Relaxed structures: Si3C2Ge

Films of Si3C2Ge were cut with (100) or (110) faces. Each has the bulk's composition, and bare surfaces. Indices refer to the conventional cell of the ordered crystal (Pmn21). The in-plane lattice was held at the bulk's, and all atoms relaxed.

The (110) surface of Si3C2Ge (Pmn21), 8.9 Å film, relaxed in r2SCAN (VASP):
36
Lattice="4.567 0 0 0 11.2366 0 0 0 21.6629" pbc="T T F"
Ge 2.664 1.125 6.831
Si 0.752 8.364 6.866
C 0.091 6.732 7.039
Si 0.379 1.979 7.342
Si 3.478 9.966 7.296
Si 1.018 5.29 7.57
C 0.149 3.743 7.683
C 2.31 8.612 7.913
Si 3.44 7.119 8.353
C 2.372 5.625 8.803
Ge 0.214 11.102 8.903
Si 3.579 4.144 9.123
Ge 2.304 2.016 9.398
Si 1.295 9.085 9.495
C 0.052 7.616 9.883
Si 1.228 6.102 10.304
Si 3.154 0.019 10.587
C 0.066 4.636 10.674
C 2.35 9.547 10.989
Si 0.87 2.927 11.076
Si 3.511 8.081 11.359
C 2.336 6.568 11.78
Si 3.578 5.099 12.167
Ge 0.02 0.93 12.264
Si 1.295 10.039 12.54
Ge 2.498 3.082 12.759
C 0.088 8.558 12.86
Si 1.156 7.064 13.31
C 0.026 5.572 13.75
C 2.433 10.44 13.98
Si 3.301 8.894 14.093
Si 2.663 0.968 14.321
Si 1.194 4.217 14.367
C 2.375 7.452 14.624
Ge 0.381 1.822 14.831
Si 3.035 5.82 14.797

The (110) surface of Si3C2Ge (Pmn21), 8.9 Å film, relaxed in PBEsol (GPAW):
36
Lattice="4.5477 0 0 0 11.3264 0 0 0 21.6629" pbc="T T F"
Ge 2.622 1.125 6.925
Si 0.762 8.514 6.876
C 0.096 6.863 7.011
Si 0.332 2.071 7.302
Si 3.499 10.107 7.425
Si 1.01 5.403 7.538
C 0.14 3.839 7.631
C 2.313 8.733 7.952
Si 3.434 7.222 8.356
C 2.361 5.719 8.783
Ge 0.286 11.291 9.02
Si 3.563 4.243 9.088
Ge 2.329 2.072 9.401
Si 1.271 9.157 9.526
C 0.049 7.683 9.886
Si 1.223 6.174 10.286
Si 3.069 0.011 10.633
C 0.065 4.708 10.638
Si 0.795 2.959 11.029
C 2.338 9.589 11.025
Si 3.497 8.122 11.377
C 2.323 6.614 11.776
Si 3.545 5.14 12.137
Ge 0.055 0.899 12.262
Ge 2.56 3.005 12.643
Si 1.289 10.054 12.575
C 0.087 8.578 12.88
Si 1.16 7.075 13.307
C 0.039 5.564 13.71
C 2.414 10.458 14.032
Si 3.284 8.894 14.125
Si 1.225 4.19 14.238
Si 2.606 0.899 14.361
Ge 0.348 1.845 14.737
C 2.369 7.434 14.652
Si 3.036 5.783 14.787
